Relaxed structures: WIr5Al4

In WIr5Al4, every W atom was replaced by Nb, Mo or Ta. Each began in the structure of WIr5Al4, and the atoms and the lattice relaxed within its symmetry.

WIr5Al4 (P4/mmm), relaxed in BEEF-vdW (VASP):
{"group": "P4/mmm", "cell": {"a": 2.93, "c": 16.392}, "sites": [["Al", "2g", 0, 0, 0.2118], ["Al", "2g", 0, 0, 0.4039], ["Ir", "1d", 0.5, 0.5, 0.5], ["Ir", "2h", 0.5, 0.5, 0.1141], ["Ir", "2h", 0.5, 0.5, 0.3079], ["W", "1a", 0, 0, 0]]}

WIr5Al4 (P4/mmm), relaxed in HSE12+SOC (our DFT code):
{"group": "P4/mmm", "cell": {"a": 2.909, "c": 15.922}, "sites": [["Al", "2g", 0, 0, 0.213], ["Al", "2g", 0, 0, 0.4044], ["Ir", "1d", 0.5, 0.5, 0.5], ["Ir", "2h", 0.5, 0.5, 0.1173], ["Ir", "2h", 0.5, 0.5, 0.3102], ["W", "1a", 0, 0, 0]]}

WIr5Al4 (P4/mmm), relaxed in LDA (SIESTA):
{"group": "P4/mmm", "cell": {"a": 2.883, "c": 16.083}, "sites": [["Al", "2g", 0, 0, 0.2117], ["Al", "2g", 0, 0, 0.4039], ["Ir", "1d", 0.5, 0.5, 0.5], ["Ir", "2h", 0.5, 0.5, 0.1142], ["Ir", "2h", 0.5, 0.5, 0.308], ["W", "1a", 0, 0, 0]]}

NbIr5Al4 (P4/mmm), relaxed in BEEF-vdW (VASP):
{"group": "P4/mmm", "cell": {"a": 2.964, "c": 16.211}, "sites": [["Al", "2g", 0, 0, 0.2125], ["Al", "2g", 0, 0, 0.4045], ["Ir", "1d", 0.5, 0.5, 0.5], ["Ir", "2h", 0.5, 0.5, 0.1188], ["Ir", "2h", 0.5, 0.5, 0.3112], ["Nb", "1a", 0, 0, 0]]}

NbIr5Al4 (P4/mmm), relaxed in r2SCAN (our DFT code):
{"group": "P4/mmm", "cell": {"a": 2.941, "c": 16.062}, "sites": [["Al", "2g", 0, 0, 0.2129], ["Al", "2g", 0, 0, 0.4045], ["Ir", "1d", 0.5, 0.5, 0.5], ["Ir", "2h", 0.5, 0.5, 0.1196], ["Ir", "2h", 0.5, 0.5, 0.3115], ["Nb", "1a", 0, 0, 0]]}

NbIr5Al4 (P4/mmm), relaxed in HSE06 (our DFT code):
{"group": "P4/mmm", "cell": {"a": 2.929, "c": 16.035}, "sites": [["Al", "2g", 0, 0, 0.2127], ["Al", "2g", 0, 0, 0.4046], ["Ir", "1d", 0.5, 0.5, 0.5], ["Ir", "2h", 0.5, 0.5, 0.12], ["Ir", "2h", 0.5, 0.5, 0.3118], ["Nb", "1a", 0, 0, 0]]}

NbIr5Al4 (P4/mmm), relaxed in HSE12+SOC (our DFT code):
{"group": "P4/mmm", "cell": {"a": 2.925, "c": 15.992}, "sites": [["Al", "2g", 0, 0, 0.2128], ["Al", "2g", 0, 0, 0.4047], ["Ir", "1d", 0.5, 0.5, 0.5], ["Ir", "2h", 0.5, 0.5, 0.1205], ["Ir", "2h", 0.5, 0.5, 0.3118], ["Nb", "1a", 0, 0, 0]]}

MoIr5Al4 (P4/mmm), relaxed in BEEF-vdW (VASP):
{"group": "P4/mmm", "cell": {"a": 2.942, "c": 16.219}, "sites": [["Al", "2g", 0, 0, 0.2112], ["Al", "2g", 0, 0, 0.4039], ["Ir", "1d", 0.5, 0.5, 0.5], ["Ir", "2h", 0.5, 0.5, 0.1153], ["Ir", "2h", 0.5, 0.5, 0.3091], ["Mo", "1a", 0, 0, 0]]}

MoIr5Al4 (P4/mmm), relaxed in HSE06 (our DFT code):
{"group": "P4/mmm", "cell": {"a": 2.916, "c": 15.906}, "sites": [["Al", "2g", 0, 0, 0.2121], ["Al", "2g", 0, 0, 0.4042], ["Ir", "1d", 0.5, 0.5, 0.5], ["Ir", "2h", 0.5, 0.5, 0.1166], ["Ir", "2h", 0.5, 0.5, 0.3099], ["Mo", "1a", 0, 0, 0]]}

MoIr5Al4 (P4/mmm), relaxed in HSE12+SOC (our DFT code):
{"group": "P4/mmm", "cell": {"a": 2.91, "c": 15.894}, "sites": [["Al", "2g", 0, 0, 0.2121], ["Al", "2g", 0, 0, 0.4042], ["Ir", "1d", 0.5, 0.5, 0.5], ["Ir", "2h", 0.5, 0.5, 0.117], ["Ir", "2h", 0.5, 0.5, 0.31], ["Mo", "1a", 0, 0, 0]]}

TaIr5Al4 (P4/mmm), relaxed in BEEF-vdW (VASP):
{"group": "P4/mmm", "cell": {"a": 2.963, "c": 16.211}, "sites": [["Al", "2g", 0, 0, 0.2127], ["Al", "2g", 0, 0, 0.4045], ["Ir", "1d", 0.5, 0.5, 0.5], ["Ir", "2h", 0.5, 0.5, 0.1183], ["Ir", "2h", 0.5, 0.5, 0.311], ["Ta", "1a", 0, 0, 0]]}

TaIr5Al4 (P4/mmm), relaxed in HSE12+SOC (our DFT code):
{"group": "P4/mmm", "cell": {"a": 2.925, "c": 16.0}, "sites": [["Al", "2g", 0, 0, 0.2129], ["Al", "2g", 0, 0, 0.4047], ["Ir", "1d", 0.5, 0.5, 0.5], ["Ir", "2h", 0.5, 0.5, 0.1202], ["Ir", "2h", 0.5, 0.5, 0.3117], ["Ta", "1a", 0, 0, 0]]}

TaIr5Al4 (P4/mmm), relaxed in LDA (SIESTA):
{"group": "P4/mmm", "cell": {"a": 2.913, "c": 15.933}, "sites": [["Al", "2g", 0, 0, 0.2124], ["Al", "2g", 0, 0, 0.4044], ["Ir", "1d", 0.5, 0.5, 0.5], ["Ir", "2h", 0.5, 0.5, 0.1178], ["Ir", "2h", 0.5, 0.5, 0.3106], ["Ta", "1a", 0, 0, 0]]}
